Relaxed structures: Ba3PAs

In Ba3PAs, one As atom in 6 (4-fold site) was replaced by Ge, Se or Sn. All runs used one cell of 30 atoms, in which the atoms and the lattice relaxed.

Ba3PAs (Cmmm), relaxed in r2SCAN:
{"group": "Cmmm", "cell": {"a": 10.773, "b": 15.871, "c": 4.567}, "sites": [["As", "2a", 0, 0, 0], ["As", "2c", 0, 0.5, 0.5], ["Ba", "4i", 0, 0.3547, 0], ["Ba", "8q", 0.1836, 0.1154, 0.5], ["P", "4e", 0.25, 0.25, 0]]}

Ba3PAs (started in Cmmm), relaxed in PBEsol (doubtful: it relaxed to a cell whose proportions differ from the given one's by over 8%):
{"group": "C2/m", "cell": {"a": 15.645, "b": 10.612, "c": 4.48, "beta": 90.01}, "sites": [["As", "2a", 0, 0, 0], ["As", "2d", 0, 0.5, 0.5], ["Ba", "4i", 0.1467, 0.5, 0.9999], ["Ba", "8j", 0.1146, 0.1849, 0.5001], ["P", "4e", 0.25, 0.25, 0]]}

Ba3PAs (Cmmm), relaxed in r2SCAN+D3(BJ)-ATM:
{"group": "Cmmm", "cell": {"a": 10.689, "b": 15.814, "c": 4.544}, "sites": [["As", "2a", 0, 0, 0], ["As", "2c", 0, 0.5, 0.5], ["Ba", "4i", 0, 0.3545, 0], ["Ba", "8q", 0.1841, 0.115, 0.5], ["P", "4e", 0.25, 0.25, 0]]}

Ba3PAs (Cmmm), relaxed in HSE06:
{"group": "Cmmm", "cell": {"a": 10.799, "b": 15.834, "c": 4.553}, "sites": [["As", "2a", 0, 0, 0], ["As", "2c", 0, 0.5, 0.5], ["Ba", "4i", 0, 0.3545, 0], ["Ba", "8q", 0.1831, 0.1162, 0.5], ["P", "4e", 0.25, 0.25, 0]]}

Ba3PAs (Cmmm), relaxed in HSEsol:
{"group": "Cmmm", "cell": {"a": 10.642, "b": 15.685, "c": 4.502}, "sites": [["As", "2a", 0, 0, 0], ["As", "2c", 0, 0.5, 0.5], ["Ba", "4i", 0, 0.3541, 0], ["Ba", "8q", 0.1839, 0.1151, 0.5], ["P", "4e", 0.25, 0.25, 0]]}

Ge substituting for As (4-fold site) in Ba3PAs (Cmmm), 1 in 6, spin-polarized, relaxed in r2SCAN:
{"group": "C2/m", "cell": {"a": 18.363, "b": 10.811, "c": 13.627, "beta": 119.66}, "sites": [["As", "2c", 0, 0, 0.5], ["As", "4i", 0.0006, 0, 0.8332], ["As", "4i", 0.0015, 0.5, 0.329], ["Ba", "4i", 0.1429, 0.5, 0.5962], ["Ba", "4i", 0.1493, 0.5, 0.9331], ["Ba", "4i", 0.1522, 0.5, 0.2673], ["Ba", "8j", 0.1143, 0.1842, 0.7439], ["Ba", "8j", 0.1155, 0.1838, 0.4089], ["Ba", "8j", 0.116, 0.1817, 0.0779], ["Ge", "2b", 0, 0.5, 0], ["P", "4e", 0.25, 0.25, 0], ["P", "8j", 0.2479, 0.2524, 0.6651]]}

Ge substituting for As (4-fold site) in Ba3PAs (Cmmm), 1 in 6, spin-polarized, relaxed in PBEsol (doubtful: it relaxed to a cell whose proportions differ from the given one's by over 8%):
{"group": "C2/m", "cell": {"a": 18.075, "b": 10.655, "c": 13.344, "beta": 119.49}, "sites": [["As", "2c", 0, 0, 0.5], ["As", "4i", 0.0008, 0, 0.8334], ["As", "4i", 0.0019, 0.5, 0.3289], ["Ba", "4i", 0.1441, 0.5, 0.5974], ["Ba", "4i", 0.1504, 0.5, 0.9334], ["Ba", "4i", 0.1536, 0.5, 0.2678], ["Ba", "8j", 0.1134, 0.1855, 0.7434], ["Ba", "8j", 0.1146, 0.185, 0.4082], ["Ba", "8j", 0.1148, 0.1833, 0.077], ["Ge", "2b", 0, 0.5, 0], ["P", "4e", 0.25, 0.25, 0], ["P", "8j", 0.2478, 0.2528, 0.6651]]}

Ge substituting for As (4-fold site) in Ba3PAs (Cmmm), 1 in 6, spin-polarized, relaxed in r2SCAN+D3(BJ)-ATM:
{"group": "C2/m", "cell": {"a": 18.291, "b": 10.73, "c": 13.557, "beta": 119.62}, "sites": [["As", "2c", 0, 0, 0.5], ["As", "4i", 0.0006, 0, 0.8333], ["As", "4i", 0.0016, 0.5, 0.3289], ["Ba", "4i", 0.143, 0.5, 0.5964], ["Ba", "4i", 0.1493, 0.5, 0.9333], ["Ba", "4i", 0.1524, 0.5, 0.2673], ["Ba", "8j", 0.1138, 0.1847, 0.7436], ["Ba", "8j", 0.115, 0.1842, 0.4085], ["Ba", "8j", 0.1156, 0.1819, 0.0776], ["Ge", "2b", 0, 0.5, 0], ["P", "4e", 0.25, 0.25, 0], ["P", "8j", 0.2479, 0.2525, 0.6651]]}

Ge substituting for As (4-fold site) in Ba3PAs (Cmmm), 1 in 6, spin-polarized, relaxed in HSE06:
{"group": "C2/m", "cell": {"a": 18.321, "b": 10.833, "c": 13.588, "beta": 119.63}, "sites": [["As", "2c", 0, 0, 0.5], ["As", "4i", 0.0006, 0, 0.8332], ["As", "4i", 0.0014, 0.5, 0.3288], ["Ba", "4i", 0.143, 0.5, 0.5961], ["Ba", "4i", 0.1498, 0.5, 0.9332], ["Ba", "4i", 0.1526, 0.5, 0.268], ["Ba", "8j", 0.1151, 0.1837, 0.7444], ["Ba", "8j", 0.1161, 0.1833, 0.4092], ["Ba", "8j", 0.1167, 0.1815, 0.0783], ["Ge", "2b", 0, 0.5, 0], ["P", "4e", 0.25, 0.25, 0], ["P", "8j", 0.2478, 0.2524, 0.665]]}

Ge substituting for As (4-fold site) in Ba3PAs (Cmmm), 1 in 6, spin-polarized, relaxed in HSEsol:
{"group": "C2/m", "cell": {"a": 18.142, "b": 10.681, "c": 13.43, "beta": 119.59}, "sites": [["As", "2c", 0, 0, 0.5], ["As", "4i", 0.0006, 0, 0.8333], ["As", "4i", 0.0016, 0.5, 0.3286], ["Ba", "4i", 0.1432, 0.5, 0.5965], ["Ba", "4i", 0.1499, 0.5, 0.9335], ["Ba", "4i", 0.1531, 0.5, 0.268], ["Ba", "8j", 0.1139, 0.1845, 0.7436], ["Ba", "8j", 0.1151, 0.1841, 0.4084], ["Ba", "8j", 0.1156, 0.1819, 0.0776], ["Ge", "2b", 0, 0.5, 0], ["P", "4e", 0.25, 0.25, 0], ["P", "8j", 0.2478, 0.2526, 0.665]]}

Se substituting for As (4-fold site) in Ba3PAs (Cmmm), 1 in 6, relaxed in r2SCAN (doubtful: the cells may differ in a second way, such as a distortion that only some of them made, so their differences needn't come from the stated change):
30
Lattice="5.4856 -7.9022 -4.5267 -5.4972 -7.9011 -4.5426 5.4774 7.8983 -9.0566" pbc="T T T"
Ba 3.673 -5.98 -15.859
As 5.454 -7.905 -13.564
P 2.737 -3.945 -13.597
Ba 5.483 -2.322 -13.54
Ba 3.461 -9.714 -11.331
Ba 3.475 -6.069 -11.319
Ba 9.189 -1.93 -11.31
Ba 1.929 -1.825 -11.309
Se 4.753 0.011 -11.329
Ba 1.922 1.837 -11.321
P 2.745 -3.941 -9.052
Ba 5.461 -2.307 -9.095
Ba 5.47 2.317 -9.09
Ba -0.015 -10.195 -9.041
Ba -0.006 -5.597 -9.036
P 8.202 -3.942 -9.047
P 2.734 3.948 -9.038
Ba 3.441 -9.699 -6.793
Ba 3.435 -6.097 -6.776
Ba -3.612 -6.022 -6.798
Ba 1.986 -1.824 -6.785
As 5.438 0.005 -6.826
Ba 1.994 1.815 -6.782
As 0.371 -7.901 -6.723
P -2.752 -3.953 -4.551
As 5.481 -7.892 -4.529
Ba -0.022 -5.569 -4.5
P 2.7 -3.942 -4.496
As 0.003 0.009 -4.528
Ba 1.903 -1.85 -2.243

Se substituting for As (4-fold site) in Ba3PAs (Cmmm), 1 in 6, relaxed in PBEsol (doubtful: it relaxed to a cell whose proportions differ from the given one's by over 8%):
30
Lattice="5.3909 -7.7915 -4.4423 -5.4026 -7.7918 -4.4559 5.3856 7.7897 -8.8879" pbc="T T T"
Ba 3.57 -5.92 -15.572
As 5.353 -7.792 -13.316
P 2.68 -3.893 -13.348
P 8.075 -3.896 -13.302
Ba 5.385 -2.309 -13.298
Ba 3.392 -9.564 -11.099
Ba 3.408 -5.996 -11.11
Ba 9.001 -1.885 -11.091
Ba 1.912 -1.779 -11.108
Se 4.752 0.01 -11.123
Ba 1.9 1.796 -11.1
As -0.013 -15.573 -8.892
P 2.675 -11.691 -8.894
Ba -0.02 -10.063 -8.872
Ba -0.006 -5.504 -8.861
P 2.695 -3.882 -8.893
P 8.063 -3.886 -8.868
Ba 5.368 -2.292 -8.922
Ba 5.373 2.306 -8.92
Ba 3.386 -9.55 -6.655
Ba -3.539 -5.954 -6.66
Ba 3.385 -6.022 -6.66
Ba 1.953 -1.784 -6.667
As 5.34 0.01 -6.702
As 0.389 -7.792 -6.595
Ba 1.964 1.777 -6.646
Ba -0.025 -5.474 -4.424
P 2.656 -3.888 -4.419
As 0.001 0.006 -4.444
Ba 1.875 -1.812 -2.21

Se substituting for As (4-fold site) in Ba3PAs (Cmmm), 1 in 6, relaxed in r2SCAN+D3(BJ)-ATM (doubtful: the cells may differ in a second way, such as a distortion that only some of them made, so their differences needn't come from the stated change):
30
Lattice="5.4226 -7.881 -4.5063 -5.4321 -7.8814 -4.517 5.4188 7.8782 -9.0122" pbc="T T T"
Ba 3.602 -5.984 -15.77
As 5.393 -7.883 -13.505
P 2.708 -3.936 -13.519
Ba 5.425 -2.323 -13.48
Ba 3.405 -9.677 -11.279
Ba 9.055 -1.907 -11.264
Se 4.794 0.009 -11.27
Ba 1.91 1.827 -11.272
Ba 3.431 -6.064 -11.247
Ba 1.919 -1.814 -11.247
P 2.694 -11.822 -9.035
Ba -0.018 -10.167 -9.001
Ba -0.009 -5.583 -8.994
P 2.706 -3.931 -8.997
P 8.105 -3.932 -9.017
Ba 5.396 -2.313 -9.042
Ba 5.418 2.322 -9.042
P 2.711 3.939 -9.001
Ba 3.413 -9.671 -6.771
Ba -3.539 -6.028 -6.769
As 5.438 0.008 -6.8
Ba 1.971 1.805 -6.76
As 0.291 -7.881 -6.69
Ba 3.401 -6.082 -6.733
Ba 1.947 -1.818 -6.741
As 5.416 -7.87 -4.504
Ba -0.028 -5.548 -4.48
P 2.671 -3.933 -4.466
As 0.001 0.006 -4.503
Ba 1.918 -1.821 -2.223

Se substituting for As (4-fold site) in Ba3PAs (Cmmm), 1 in 6, relaxed in HSE06 (doubtful: the cells may differ in a second way, such as a distortion that only some of them made, so their differences needn't come from the stated change):
30
Lattice="5.5183 -7.8864 -4.5181 -5.5254 -7.8842 -4.5304 5.5099 7.8831 -9.0406" pbc="T T T"
Ba 3.712 -5.946 -15.815
P 2.748 -3.939 -13.556
As 5.482 -7.888 -13.534
Ba 5.522 -2.32 -13.523
Ba 3.506 -9.715 -11.313
Ba 3.504 -6.04 -11.279
Ba 9.247 -1.939 -11.3
Ba 1.941 -1.839 -11.278
Se 4.725 0.006 -11.317
Ba 1.939 1.849 -11.314
Ba 5.494 -2.298 -9.075
Ba 5.506 2.314 -9.073
Ba -0.004 -10.182 -9.021
Ba -0.002 -5.569 -9.016
P 2.773 -3.929 -9.021
P 8.239 -3.929 -9.036
P 2.759 3.941 -9.032
Ba 3.462 -9.692 -6.788
Ba -3.653 -5.987 -6.794
Ba 2.003 -1.833 -6.76
As 5.462 0.01 -6.809
Ba 2.007 1.833 -6.781
As 0.419 -7.884 -6.71
Ba 3.455 -6.072 -6.748
P -2.758 -3.95 -4.552
As 5.514 -7.872 -4.521
Ba -0.017 -5.566 -4.492
P 2.717 -3.934 -4.479
As 0.009 0.003 -4.519
Ba 1.899 -1.868 -2.228

Sn substituting for As (4-fold site) in Ba3PAs (Cmmm), 1 in 6, spin-polarized, relaxed in r2SCAN:
{"group": "C2/m", "cell": {"a": 18.429, "b": 10.871, "c": 13.627, "beta": 119.58}, "sites": [["As", "2c", 0, 0, 0.5], ["As", "4i", 0.0015, 0, 0.8337], ["As", "4i", 0.0029, 0.5, 0.3281], ["Ba", "4i", 0.1407, 0.5, 0.5955], ["Ba", "4i", 0.1538, 0.5, 0.9298], ["Ba", "4i", 0.1593, 0.5, 0.2777], ["Ba", "8j", 0.1142, 0.1837, 0.7443], ["Ba", "8j", 0.115, 0.1843, 0.4073], ["Ba", "8j", 0.1166, 0.1813, 0.0787], ["P", "4e", 0.25, 0.25, 0], ["P", "8j", 0.2462, 0.2551, 0.6634], ["Sn", "2b", 0, 0.5, 0]]}

Sn substituting for As (4-fold site) in Ba3PAs (Cmmm), 1 in 6, spin-polarized, relaxed in PBEsol (doubtful: it relaxed to a cell whose proportions differ from the given one's by over 8%):
{"group": "C2/m", "cell": {"a": 18.127, "b": 10.72, "c": 13.327, "beta": 119.34}, "sites": [["As", "2c", 0, 0, 0.5], ["As", "4i", 0.002, 0, 0.8343], ["As", "4i", 0.0039, 0.5, 0.3266], ["Ba", "4i", 0.1411, 0.5, 0.5963], ["Ba", "4i", 0.1554, 0.5, 0.9299], ["Ba", "4i", 0.1617, 0.5, 0.2781], ["Ba", "8j", 0.113, 0.1851, 0.7441], ["Ba", "8j", 0.1143, 0.1853, 0.4066], ["Ba", "8j", 0.1155, 0.1825, 0.0781], ["P", "4e", 0.25, 0.25, 0], ["P", "8j", 0.2458, 0.2562, 0.6633], ["Sn", "2b", 0, 0.5, 0]]}

Sn substituting for As (4-fold site) in Ba3PAs (Cmmm), 1 in 6, spin-polarized, relaxed in r2SCAN+D3(BJ)-ATM:
{"group": "C2/m", "cell": {"a": 18.354, "b": 10.795, "c": 13.551, "beta": 119.53}, "sites": [["As", "2c", 0, 0, 0.5], ["As", "4i", 0.0016, 0, 0.8338], ["As", "4i", 0.0032, 0.5, 0.3277], ["Ba", "4i", 0.1406, 0.5, 0.5957], ["Ba", "4i", 0.154, 0.5, 0.9299], ["Ba", "4i", 0.1599, 0.5, 0.2778], ["Ba", "8j", 0.1136, 0.1842, 0.7439], ["Ba", "8j", 0.1146, 0.1847, 0.4069], ["Ba", "8j", 0.1163, 0.1813, 0.0785], ["P", "4e", 0.25, 0.25, 0], ["P", "8j", 0.2461, 0.2555, 0.6634], ["Sn", "2b", 0, 0.5, 0]]}

Sn substituting for As (4-fold site) in Ba3PAs (Cmmm), 1 in 6, spin-polarized, relaxed in HSE06:
{"group": "C2/m", "cell": {"a": 18.389, "b": 10.886, "c": 13.588, "beta": 119.54}, "sites": [["As", "2c", 0, 0, 0.5], ["As", "4i", 0.0014, 0, 0.8337], ["As", "4i", 0.0027, 0.5, 0.3276], ["Ba", "4i", 0.1408, 0.5, 0.5953], ["Ba", "4i", 0.1544, 0.5, 0.9303], ["Ba", "4i", 0.1596, 0.5, 0.2779], ["Ba", "8j", 0.1149, 0.1833, 0.7447], ["Ba", "8j", 0.1157, 0.1838, 0.4077], ["Ba", "8j", 0.1172, 0.1814, 0.0791], ["P", "4e", 0.25, 0.25, 0], ["P", "8j", 0.2461, 0.2549, 0.6633], ["Sn", "2b", 0, 0.5, 0]]}

Sn substituting for As (4-fold site) in Ba3PAs (Cmmm), 1 in 6, spin-polarized, relaxed in HSEsol:
{"group": "C2/m", "cell": {"a": 18.2, "b": 10.741, "c": 13.422, "beta": 119.47}, "sites": [["As", "2c", 0, 0, 0.5], ["As", "4i", 0.0015, 0, 0.8338], ["As", "4i", 0.0031, 0.5, 0.3272], ["Ba", "4i", 0.1408, 0.5, 0.5957], ["Ba", "4i", 0.1545, 0.5, 0.9302], ["Ba", "4i", 0.1603, 0.5, 0.2781], ["Ba", "8j", 0.1137, 0.1841, 0.7441], ["Ba", "8j", 0.1147, 0.1845, 0.4069], ["Ba", "8j", 0.1163, 0.1814, 0.0786], ["P", "4e", 0.25, 0.25, 0], ["P", "8j", 0.246, 0.2554, 0.6633], ["Sn", "2b", 0, 0.5, 0]]}
